Crystal record: AuRh3 (P-6m2)

This crystal was modelled from IrRh3 (P-6m2) by replacing Ir by Au.

Method
Structure relaxed by r2SCAN in our DFT code. Relaxed separately: PBEsol (our DFT code).

Computing times, on virtual CPUs of a shared AMD EPYC server
Method | k-points | One run
r2SCAN (our DFT code) | 16×16×4 | 56 s on 1 CPU
PBEsol (our DFT code) | 16×16×4 | 39 s on 1 CPU
v2-sregTM (VASP) | 16×16×4 | not given
rSCAN (VASP) | 16×16×4 | not given
HSE06 (our DFT code) | 13×13×3 | 57 s on 4 CPUs
HSE03 (our DFT code) | 13×13×3 | 50 s on 4 CPUs
RPA@r2SCAN (VASP) | n/a | not given
One run is the wall time to compute the 4-atom cell from scratch, at fixed geometry with those k-points, plus any analysis of its bands, orbitals and charges, which differs between methods. The RPA's time for a cell covers about twenty starts of its program, on the primitive cell and several k-meshes, which count as one run.

The plasma energy is the unscreened one, from the bands' slopes on the Fermi surface, which was sampled on a fine grid of its own, and not on the k-mesh. It is not the plasmon's energy, which is shifted by transitions between bands. Among metals that have been measured, Drude fits to optical data mostly come within 10% of such values for simple and noble metals. They are up to about 40% lower for transition metals and their compounds, and lower still for strongly correlated ones. The mean over directions is a root mean square. Spin-orbit coupling can matter with Au: in tests on metals with 5d elements, it lowered the plasma energy by 5% typically and 17% at most. The resistivity is only the part that phonons cause in a perfect, ordered crystal, by the Boltzmann equation with harmonic phonons and no thermal expansion. In tests, half of 74 compounds measured 1.1 to 2 times r2SCAN's value, or 1.2 to 2.1 times PBEsol's, in part from their defects. A quarter measured more, carbides often several times as much, and a few about a third less than was computed. Spin-orbit coupling is left out, and can matter with Au: in tests with Ta, W, Re, Ir and Pt, leaving it out put the resistivity 4 to 36% low. With a mean free path under about 3 nm a real metal's resistivity begins to saturate. That is left out, and may be why PBEsol puts titanium's and vanadium's about 25% high. Vanadium's is 60% high in r2SCAN, which makes its coupling too strong. The mean over directions is the inverse of the mean conductivity, and is near a polycrystal's value.

Properties
Property | Method and value
Formation energy (eV/atom) | r2SCAN gives 0.157, PBEsol gives 0.151
Volume per atom (Å³) | r2SCAN gives 14.75, PBEsol gives 14.46
Resistivity from phonons at 300 K (mean over directions), in μΩ cm | r2SCAN gives 24.7, PBEsol gives 19.3
Drude plasma energy (mean over directions), in eV | r2SCAN gives 5.95, PBEsol gives 5.96

It has no band gap in r2SCAN, and the states at the Fermi level are mainly Rh d. It has none in HSE06 or HSE03 either.

Stability
At 0 K, r2SCAN finds no imaginary vibration in a supercell of 200 atoms. In r2SCAN it is unstable against its elements. The RPA's numerical error is about 5 meV per atom in a crystal with a clear gap and 15 in one without, or at times three times that, so it doesn't resolve smaller differences. In RPA@r2SCAN (VASP), at the r2SCAN geometry, this crystal's formation energy from the elements is 0.152 eV/atom.

Structure
The crystal is hexagonal (P-6m2). Its primitive cell in extended XYZ format, in Å:
4
Lattice="2.7461 0 0 -1.3731 2.3782 0 0 0 9.0361" pbc="T T T"
Rh 0 0 0
Rh 0 1.585 2.121
Rh 0 1.585 6.915
Au 0 0 4.518